Crystal record: YLuAu6 (Pmm2)

This crystal was built from YAu3 (Pmmn) by replacing 50% of the Y by Lu in an ordered pattern.

Method
The DFT code relaxed the cell in r2SCAN, with the DFT code's soft PAW datasets, plane waves to 500 eV, Gaussian smearing of 0.1 eV. A copy was also relaxed with the hybrid HSE06, PBEsol and the machine-learned potential PET-OMat-S.

Computing times, on virtual CPUs of a shared AMD EPYC server
Method | k-points | One run
r2SCAN | 7×6×7 | 2 min on 1 CPU
PBEsol | 7×6×7 | 83 s on 1 CPU
r2SCAN+rVV10 | 7×6×7 | 73 s on 1 CPU
HSE06 | 6×5×6 | 2.3 min on 6 CPUs
PET-OMat-S | n/a | under 1 s on 1 CPU
One run is the wall time to compute the 8-atom cell from scratch, at fixed geometry with those k-points, plus any analysis of its bands, orbitals and charges, which differs between methods.

r2SCAN: This metal's shear constants change too much with the k-mesh or smearing to give. HSE06 tends to make a metal's bands too wide and its moments too large, so a GGA is often nearer to measurement. The density of states is a broadened average over interpolated bands, and can be 20% or more from the value at the Fermi level itself.

Structure
The crystal is orthorhombic (Pmm2). Its primitive cell in POSCAR format:
YLuAu6
1.0
4.9819 0 0
0 6.1386 0
0 0 5.0852
Lu Y Au
1 1 6
Direct
0.5 0.5 0.154
0 0 0.8435
0.5 0 0.1689
0 0.5 0.8373
0.5 0.7521 0.6601
0 0.7387 0.3381
0.5 0.2479 0.6601
0 0.2613 0.3381

Properties
Property | r2SCAN | HSE06 | PBEsol | PET-OMat-S
Formation energy (eV/atom) | −0.759 | −0.721 | −0.720 | −0.742
Volume per atom (Å³) | 19.44 | 19.53 | 18.82 | 19.75
Bulk modulus (GPa) | 117 | 113 | 130 | 106
Density of states within 0.4 eV of E_F (states/eV per atom) | 0.34 | 0.31 | 0.35 | n/a
Shear modulus (GPa) | n/a | 34 | 37 | 30
Debye temperature from elasticity (K) | n/a | 184 | 192 | 175

It has no band gap in r2SCAN. It has none in HSE06 either.

Stability
At 0 K, PBEsol finds no imaginary vibration at the zone centre.